Computed properties of Sr2AcYO4I2 (Amm2)

This crystal was derived from SrAcO2I (I4mm) by replacing 50% of the Ac by Y in an ordered pattern.

How was it computed?
VASP relaxed the cell in r2SCAN, with PBE PAW potentials (O, Sr_sv, Y_sv, I, Ac), a 520 eV cutoff, Gaussian smearing of 0.02 eV. A copy was also relaxed with the hybrid HSE06 (VASP) and PBEsol (VASP).

Computing times, on virtual CPUs of a shared AMD EPYC server
Method | k-points | One run
r2SCAN (VASP) | 4×4×4 | 4.4 min on 4 CPUs
PBEsol (VASP) | 4×4×4 | 4.4 min on 1 CPU
revTPSS (VASP) | 4×4×4 | 8 min on 2 CPUs
TASK (VASP) | 4×4×4 | 4.2 min on 2 CPUs
HSE06 (VASP) | 2×2×2 | 9.3 min on 6 CPUs
DD-r2SCANH (VASP) | 3×2×3 | 5.4 min on 16 CPUs
One run is the wall time to compute the 10-atom cell from scratch, at fixed geometry with those k-points, plus any analysis of its bands, orbitals and charges, which differs between methods. One run of DD-r2SCANH (VASP) leaves out the run for its permittivity. Semilocal runs correct the energies, forces and stresses of HSE06 (VASP) for a coarse k-mesh, and a single run's time leaves them out.

A machine-learned potential finds that this structure, once disturbed, distorts and gains at least 6 meV per atom. Spin-orbit coupling is left out of the properties listed below, though the crystal holds Ac and I. The formation energy's elemental references include the I2 molecule. The HSE06 k-mesh is coarse, which can put its gap about 0.1 eV off.

What does the calculation predict?
Property | r2SCAN | HSE06 | PBEsol
Band gap (eV) | 3.44 | 4.27 | 2.87
Formation energy (eV/atom) | −3.117 | −2.948 | −2.907
Volume per atom (Å³) | 24.47 | 24.61 | 23.54
Bulk modulus (GPa) | 39 | n/a | 39

In r2SCAN the gap is nearly direct in this ordered cell; the valence edge is mainly O p.

What is known of its stability?
At 0 K, PBEsol finds no imaginary vibration at the zone centre, though HSE06 finds almost no stiffness against one strain.

Where are the atoms?
The crystal is orthorhombic (Amm2). Its primitive cell in fractional coordinates:
a, b, c = 5.964, 5.966, 7.495 Å; α, β, γ = 90°, 113.45°, 90°
O 0.8416 0.744 0.1714
O 0.3298 0.256 0.1714
O 0.3298 0.744 0.1714
O 0.8416 0.256 0.1714
Sr 0.9981 0 0.9962
Sr 0.4971 0.5 0.9942
I 0.333 0 0.666
I 0.8317 0.5 0.6633
Y 0.1406 0.5 0.2812
Ac 0.6634 0 0.3269